Orthorhombic CaZrO3 from first principles

This crystal was modelled from SrZrO3 (Cmcm) by replacing Sr by Ca.

Method
The geometry is from r2SCAN (VASP, 520 eV cutoff) under symmetry constraints. Single-point runs followed with the hybrid HSE06@PBE (GPAW). Values from PBEsol (Quantum ESPRESSO) follow a separate relaxation.

Computing times, on virtual CPUs of a shared Intel Xeon server
Method | k-points | One run
r2SCAN (VASP) | 4×4×3 | not given
PBEsol (Quantum ESPRESSO) | 4×4×3 | 4.3 min on 2 CPUs
mBJ (VASP) | 4×4×3 | not given
HSE06@PBE (GPAW) | 2×2×2 | not given
One run is the wall time to compute the 20-atom cell from scratch, at fixed geometry with those k-points, plus any analysis of its bands, orbitals and charges, which differs between methods.

A machine-learned potential finds that this structure, once disturbed, distorts and gains at least 30 meV per atom.

Structure
{"space_group": "Cmcm (No. 63)", "abc_angstrom": [8.029, 8.089, 8.096], "angles": [90, 90, 90], "sites": [["O", "8g", 0.3112, 0.2581, 0.25], ["O", "8f", 0, 0.1895, 0.0525], ["O", "8e", 0.3156, 0, 0], ["Ca", "4c", 0, 0.0187, 0.75], ["Ca", "4c", 0, 0.5089, 0.25], ["Zr", "8d", 0.25, 0.25, 0]]}

Properties
Property | Method and value
Band gap (eV) | r2SCAN gives 4.15, HSE06@PBE gives 5.55, PBEsol gives 3.57
Formation energy (eV/atom) | r2SCAN gives −3.610, PBEsol gives −3.376
Volume per atom (Å³) | r2SCAN gives 13.14, PBEsol gives 12.92
Harmonic-mean electron mass (m_e) | r2SCAN gives 0.663, PBEsol gives 0.643
Harmonic-mean hole mass (m_e) | r2SCAN gives 1.04, PBEsol gives 0.96

In r2SCAN the valence edge is mainly O p; the conduction edge is mainly Zr d.

Experiment
A sample of this composition has been made, with a cell that fits Pnma (quoted by Alay-e-Abbas et al., 2017).

Stability
At 0 K, the machine-learned potential MACE-MPA-0+D3(BJ) finds it unstable, with imaginary vibration at the zone centre (down to 115i cm⁻¹).